Relaxed structures: V5Fe

In V5Fe, every V atom was replaced by Nb or Ta. Each began in the structure of V5Fe, and the atoms and the lattice relaxed within its symmetry.

V5Fe (Cmmm), relaxed in SCAN+rVV10 (VASP):
{"group": "Cmmm", "cell": {"a": 4.143, "b": 8.793, "c": 4.063}, "sites": [["Fe", "2c", 0, 0.5, 0.5], ["V", "2a", 0, 0, 0], ["V", "4i", 0, 0.3363, 0], ["V", "4j", 0, 0.1615, 0.5]]}

V5Fe (Cmmm), relaxed in HISS (our DFT code):
{"group": "Cmmm", "cell": {"a": 4.127, "b": 8.853, "c": 4.025}, "sites": [["Fe", "2c", 0, 0.5, 0.5], ["V", "2a", 0, 0, 0], ["V", "4i", 0, 0.3356, 0], ["V", "4j", 0, 0.1569, 0.5]]}

Nb5Fe (Cmmm), relaxed in PBEsol (our DFT code):
{"group": "Cmmm", "cell": {"a": 4.483, "b": 9.658, "c": 4.491}, "sites": [["Fe", "2c", 0, 0.5, 0.5], ["Nb", "2a", 0, 0, 0], ["Nb", "4i", 0, 0.3393, 0], ["Nb", "4j", 0, 0.1616, 0.5]]}

Nb5Fe (Cmmm), relaxed in SCAN+rVV10 (VASP):
{"group": "Cmmm", "cell": {"a": 4.496, "b": 9.741, "c": 4.499}, "sites": [["Fe", "2c", 0, 0.5, 0.5], ["Nb", "2a", 0, 0, 0], ["Nb", "4i", 0, 0.3396, 0], ["Nb", "4j", 0, 0.1602, 0.5]]}

Nb5Fe (Cmmm), relaxed in HSE06 (our DFT code):
{"group": "Cmmm", "cell": {"a": 4.484, "b": 9.8, "c": 4.509}, "sites": [["Fe", "2c", 0, 0.5, 0.5], ["Nb", "2a", 0, 0, 0], ["Nb", "4i", 0, 0.3395, 0], ["Nb", "4j", 0, 0.158, 0.5]]}

Nb5Fe (Cmmm), relaxed in HISS (our DFT code):
{"group": "Cmmm", "cell": {"a": 4.494, "b": 9.861, "c": 4.494}, "sites": [["Fe", "2c", 0, 0.5, 0.5], ["Nb", "2a", 0, 0, 0], ["Nb", "4i", 0, 0.3398, 0], ["Nb", "4j", 0, 0.1565, 0.5]]}

Ta5Fe (Cmmm), relaxed in PBEsol (our DFT code):
{"group": "Cmmm", "cell": {"a": 4.501, "b": 9.713, "c": 4.48}, "sites": [["Fe", "2c", 0, 0.5, 0.5], ["Ta", "2a", 0, 0, 0], ["Ta", "4i", 0, 0.3391, 0], ["Ta", "4j", 0, 0.1602, 0.5]]}

Ta5Fe (Cmmm), relaxed in SCAN+rVV10 (VASP):
{"group": "Cmmm", "cell": {"a": 4.481, "b": 9.739, "c": 4.456}, "sites": [["Fe", "2c", 0, 0.5, 0.5], ["Ta", "2a", 0, 0, 0], ["Ta", "4i", 0, 0.3394, 0], ["Ta", "4j", 0, 0.1595, 0.5]]}

Ta5Fe (Cmmm), relaxed in HSE06 (our DFT code):
{"group": "Cmmm", "cell": {"a": 4.518, "b": 9.867, "c": 4.497}, "sites": [["Fe", "2c", 0, 0.5, 0.5], ["Ta", "2a", 0, 0, 0], ["Ta", "4i", 0, 0.3398, 0], ["Ta", "4j", 0, 0.1571, 0.5]]}

Ta5Fe (Cmmm), relaxed in HISS (our DFT code):
{"group": "Cmmm", "cell": {"a": 4.51, "b": 9.894, "c": 4.499}, "sites": [["Fe", "2c", 0, 0.5, 0.5], ["Ta", "2a", 0, 0, 0], ["Ta", "4i", 0, 0.3399, 0], ["Ta", "4j", 0, 0.1561, 0.5]]}

Nb5Fe (Cmmm), held on the lattice of V5Fe, relaxed in r2SCAN (our DFT code):
{"group": "Cmmm", "cell": {"a": 4.149, "b": 8.834, "c": 4.095}, "sites": [["Fe", "2c", 0, 0.5, 0.5], ["Nb", "2a", 0, 0, 0], ["Nb", "4i", 0, 0.3397, 0], ["Nb", "4j", 0, 0.1639, 0.5]]}

Nb5Fe (Cmmm), held on the lattice of V5Fe, relaxed in PBEsol (our DFT code):
{"group": "Cmmm", "cell": {"a": 4.113, "b": 8.76, "c": 4.082}, "sites": [["Fe", "2c", 0, 0.5, 0.5], ["Nb", "2a", 0, 0, 0], ["Nb", "4i", 0, 0.3395, 0], ["Nb", "4j", 0, 0.1642, 0.5]]}

Nb5Fe (Cmmm), held on the lattice of V5Fe, relaxed in SCAN+rVV10 (VASP):
{"group": "Cmmm", "cell": {"a": 4.143, "b": 8.793, "c": 4.063}, "sites": [["Fe", "2c", 0, 0.5, 0.5], ["Nb", "2a", 0, 0, 0], ["Nb", "4i", 0, 0.3397, 0], ["Nb", "4j", 0, 0.164, 0.5]]}

Nb5Fe (Cmmm), held on the lattice of V5Fe, relaxed in HSE06 (our DFT code):
{"group": "Cmmm", "cell": {"a": 4.117, "b": 8.857, "c": 4.06}, "sites": [["Fe", "2c", 0, 0.5, 0.5], ["Nb", "2a", 0, 0, 0], ["Nb", "4i", 0, 0.3401, 0], ["Nb", "4j", 0, 0.1626, 0.5]]}

Nb5Fe (Cmmm), held on the lattice of V5Fe, relaxed in HISS (our DFT code):
{"group": "Cmmm", "cell": {"a": 4.128, "b": 8.852, "c": 4.025}, "sites": [["Fe", "2c", 0, 0.5, 0.5], ["Nb", "2a", 0, 0, 0], ["Nb", "4i", 0, 0.3405, 0], ["Nb", "4j", 0, 0.1618, 0.5]]}
